Relaxed structures: MgCd2SSe2

Films of MgCd2SSe2 were cut with (010) or (100) faces. Each has the bulk's composition, and bare surfaces. Indices refer to the conventional cell of the ordered crystal (Imm2). The in-plane lattice was held at the bulk's, and all atoms relaxed.

MgCd2SSe2 (Imm2), relaxed in HSE06:
{"group": "Imm2", "cell": {"a": 4.233, "b": 12.727, "c": 5.968}, "sites": [["Cd", "4d", 0, 0.3393, 0.9914], ["Mg", "2a", 0, 0, 0.0178], ["S", "2b", 0, 0.5, 0.7344], ["Se", "4d", 0, 0.1616, 0.7576]]}

MgCd2SSe2 (Imm2), relaxed in PBEsol:
{"group": "Imm2", "cell": {"a": 4.208, "b": 12.618, "c": 5.917}, "sites": [["Cd", "4d", 0, 0.3391, 0.9913], ["Mg", "2a", 0, 0, 0.0189], ["S", "2b", 0, 0.5, 0.7364], ["Se", "4d", 0, 0.1622, 0.7561]]}

MgCd2SSe2 (Imm2), relaxed in r2SCAN:
{"group": "Imm2", "cell": {"a": 4.226, "b": 12.714, "c": 5.96}, "sites": [["Cd", "4d", 0, 0.3392, 0.9911], ["Mg", "2a", 0, 0, 0.018], ["S", "2b", 0, 0.5, 0.7341], ["Se", "4d", 0, 0.1614, 0.7579]]}

The (010) surface of MgCd2SSe2 (Imm2), 12.6 Å film, relaxed in HSE06:
12
Lattice="5.9681 0 0 0 4.2326 0 0 0 23.4025" pbc="T T F"
Se 4.406 2.116 6.285
Cd 5.679 0 6.985
Mg 2.964 2.116 8.398
S 1.666 0 8.558
Se 4.522 2.116 10.508
Cd 0.159 0 10.651
Cd 3.144 2.116 12.752
Se 1.538 0 12.894
S 4.65 2.116 14.844
Mg 5.948 0 15.004
Cd 2.695 2.116 16.417
Se 1.422 0 17.117

The (010) surface of MgCd2SSe2 (Imm2), 12.6 Å film, relaxed in PBEsol:
12
Lattice="5.917 0 0 0 4.208 0 0 0 23.4025" pbc="T T F"
Se 4.376 2.104 6.306
Cd 5.604 0 7.075
Mg 2.941 2.104 8.418
S 1.651 0 8.598
Se 4.496 2.104 10.517
Cd 0.161 0 10.669
Cd 3.12 2.104 12.733
Se 1.537 0 12.885
S 4.61 2.104 14.804
Mg 5.899 0 14.985
Cd 2.646 2.104 16.327
Se 1.418 0 17.097

The (010) surface of MgCd2SSe2 (Imm2), 12.6 Å film, relaxed in r2SCAN:
12
Lattice="5.9602 0 0 0 4.2262 0 0 0 23.4025" pbc="T T F"
Se 4.397 2.113 6.287
Cd 5.659 0 7.016
Mg 2.96 2.113 8.399
S 1.67 0 8.569
Se 4.519 2.113 10.501
Cd 0.164 0 10.659
Cd 3.144 2.113 12.743
Se 1.539 0 12.901
S 4.65 2.113 14.833
Mg 5.94 0 15.004
Cd 2.679 2.113 16.387
Se 1.417 0 17.116

The (100) surface of MgCd2SSe2 (Imm2), 12.6 Å film, relaxed in HSE06:
36
Lattice="5.9681 0 0 0 12.7271 0 0 0 23.5202" pbc="T T F"
Se 4.456 4.327 6.23
Se 4.456 8.4 6.23
S 4.568 0 6.507
Cd 3.356 2.102 6.912
Cd 3.356 10.625 6.912
Mg 3.202 6.364 6.998
Cd 5.908 4.317 8.424
Cd 5.908 8.41 8.424
Mg 5.821 0 8.574
Se 1.371 2.085 8.606
Se 1.371 10.642 8.606
S 1.476 6.364 8.674
Se 4.365 4.313 10.635
Se 4.365 8.414 10.635
S 4.475 0 10.675
Cd 2.947 2.063 10.761
Mg 2.793 6.364 10.773
Cd 2.947 10.664 10.761
Mg 5.777 0 12.748
Cd 5.931 4.3 12.759
S 1.491 6.364 12.845
Cd 5.931 8.427 12.759
Se 1.381 2.05 12.885
Se 1.381 10.677 12.885
S 4.46 0 14.846
Se 4.355 4.279 14.914
Mg 2.837 6.364 14.946
Se 4.355 8.448 14.914
Cd 2.924 2.047 15.097
Cd 2.924 10.681 15.097
Mg 0.218 0 16.522
Cd 0.372 4.262 16.608
Cd 0.372 8.465 16.608
S 1.584 6.364 17.013
Se 1.472 2.036 17.29
Se 1.472 10.691 17.29

The (100) surface of MgCd2SSe2 (Imm2), 12.6 Å film, relaxed in PBEsol:
36
Lattice="5.917 0 0 0 12.6184 0 0 0 23.5202" pbc="T T F"
Se 4.438 4.282 6.243
Se 4.438 8.337 6.243
S 4.531 0 6.498
Cd 3.35 2.086 6.985
Cd 3.35 10.532 6.985
Mg 3.194 6.309 7.06
Cd 5.843 4.283 8.439
Cd 5.843 8.335 8.439
Mg 5.764 0 8.575
Se 1.357 2.08 8.635
Se 1.357 10.538 8.635
S 1.44 6.309 8.707
Se 4.33 4.272 10.638
Se 4.33 8.347 10.638
S 4.414 0 10.661
Cd 2.916 2.049 10.77
Mg 2.753 6.309 10.796
Cd 2.916 10.57 10.77
Mg 5.711 0 12.725
Cd 5.875 4.26 12.75
Cd 5.875 8.358 12.75
Se 1.371 2.038 12.882
S 1.456 6.309 12.859
Se 1.371 10.581 12.882
S 4.398 0 14.813
Se 4.316 4.229 14.885
Mg 2.805 6.309 14.945
Se 4.316 8.389 14.885
Cd 2.885 2.026 15.081
Cd 2.885 10.592 15.081
Mg 0.235 0 16.46
Cd 0.392 4.223 16.535
Cd 0.392 8.395 16.535
S 1.573 6.309 17.022
Se 1.48 2.027 17.277
Se 1.48 10.591 17.277

The (100) surface of MgCd2SSe2 (Imm2), 12.6 Å film, relaxed in r2SCAN:
36
Lattice="5.9602 0 0 0 12.7145 0 0 0 23.5202" pbc="T T F"
Se 4.452 4.323 6.225
Se 4.452 8.392 6.225
S 4.567 0 6.512
Cd 3.364 2.103 6.944
Cd 3.364 10.611 6.944
Mg 3.198 6.357 6.995
Cd 5.892 4.316 8.424
Cd 5.892 8.399 8.424
Mg 5.818 0 8.578
Se 1.363 2.086 8.617
Se 1.363 10.628 8.617
S 1.474 6.357 8.676
Se 4.356 4.311 10.634
Se 4.356 8.403 10.634
S 4.47 0 10.674
Cd 2.943 2.062 10.766
Mg 2.786 6.357 10.773
Cd 2.943 10.653 10.766
Mg 5.766 0 12.747
Cd 5.923 4.295 12.755
S 1.489 6.357 12.847
Cd 5.923 8.419 12.755
Se 1.376 2.046 12.886
Se 1.376 10.669 12.886
S 4.454 0 14.844
Se 4.343 4.271 14.903
Mg 2.838 6.357 14.942
Se 4.343 8.443 14.903
Cd 2.912 2.041 15.096
Cd 2.912 10.673 15.096
Mg 0.218 0 16.525
Cd 0.384 4.254 16.576
Cd 0.384 8.46 16.576
S 1.586 6.357 17.008
Se 1.472 2.035 17.295
Se 1.472 10.68 17.295
